Crystal record: Cs2Sn2Cl3Br3 (P-4m2)

This crystal was built from Cs2Pb2Cl3Br3 (P-4m2; itself made from CsPbBr3 by substitution) by replacing Pb by Sn.

How was it computed?
We optimised the atoms and lattice with plane-wave PBEsol in VASP, keeping the symmetry. We then ran the hybrid HSE06@PBE (GPAW) on the result. For comparison we relaxed it with the machine-learned potential PET-OMAD-S.

Computing times, on virtual CPUs of a shared server
Method | k-points | One run
PBEsol (VASP) | 5×5×3 | not given
r2SCAN (VASP) | 5×5×3 | not given
HSE06@PBE (GPAW) | 3×3×2 | 2.1 min on 4 CPUs
PET-OMAD-S | n/a | under 1 s on 1 CPU
One run is the wall time to compute the 10-atom cell from scratch, at fixed geometry with those k-points, plus any analysis of its bands, orbitals and charges, which differs between methods.

A machine-learned potential finds that this structure, once disturbed, distorts and gains at least 16 meV per atom. The formation energy's elemental references include the Br2 molecule.

Where are the atoms?
data_Cs2Sn2Cl3Br3
_symmetry_space_group_name_H-M 'P-4m2'
_symmetry_Int_Tables_number 115
_cell_length_a 5.64
_cell_length_b 5.64
_cell_length_c 11.275
_cell_angle_alpha 90
_cell_angle_beta 90
_cell_angle_gamma 90
loop_
_atom_site_label
_atom_site_fract_x
_atom_site_fract_y
_atom_site_fract_z
Cl1 0.5 0 0.24
Cl2 0.5 0.5 0
Br1 0 0.5 0.2441
Br2 0.5 0.5 0.5
Cs1 0 0 0
Cs2 0 0 0.5
Sn1 0.5 0.5 0.2424

What does the calculation predict?
Property | PBEsol | HSE06@PBE | PET-OMAD-S
Band gap (eV) | 0.35 | 0.80 | n/a
Formation energy (eV/atom) | −1.417 | n/a | −1.404
Volume per atom (Å³) | 35.87 | n/a | 35.84
Harmonic-mean electron mass (m_e) | 0.093 | n/a | n/a

In PBEsol the gap is direct; the valence edge is mainly Sn s and Br p; the conduction edge is mainly Sn p.

What has been measured?
The measured band gap is 2.26 eV (Karmakar et al., 2020; on samples of about this composition whose sites are disordered), while HSE06@PBE gives 0.80 eV.

What is known of its stability?
At 0 K, PET-OMAD-S finds it unstable, with imaginary vibration at the zone centre (down to 55i cm⁻¹).